Relaxed structures: CoSi2

Biaxial strain was applied to CoSi2 in the (110) plane. Positive strain is tensile. The atoms and the rest of the lattice relaxed, so that the only stress is the imposed one.

CoSi2 (Fm-3m), -0.75% biaxial strain in the (110) plane, relaxed in PBEsol (VASP):
{"group": "Immm", "cell": {"a": 3.729, "b": 3.78, "c": 5.273}, "sites": [["Co", "2a", 0, 0, 0], ["Si", "4j", 0, 0.5, 0.2481]]}

CoSi2 (Fm-3m), -1.5% biaxial strain in the (110) plane, relaxed in PBEsol (VASP):
{"group": "Immm", "cell": {"a": 3.7, "b": 3.803, "c": 5.233}, "sites": [["Co", "2a", 0, 0, 0], ["Si", "4j", 0, 0.5, 0.2464]]}

CoSi2 (Fm-3m), -2.25% biaxial strain in the (110) plane, relaxed in PBEsol (VASP):
{"group": "Immm", "cell": {"a": 3.672, "b": 3.826, "c": 5.193}, "sites": [["Co", "2a", 0, 0, 0], ["Si", "4j", 0, 0.5, 0.2447]]}

CoSi2 (Fm-3m), -2.25% biaxial strain in the (110) plane, other dimensions held, relaxed in PBEsol (VASP):
{"group": "Immm", "cell": {"a": 3.672, "b": 3.757, "c": 5.193}, "sites": [["Co", "2a", 0, 0, 0], ["Si", "4j", 0, 0.5, 0.2469]]}
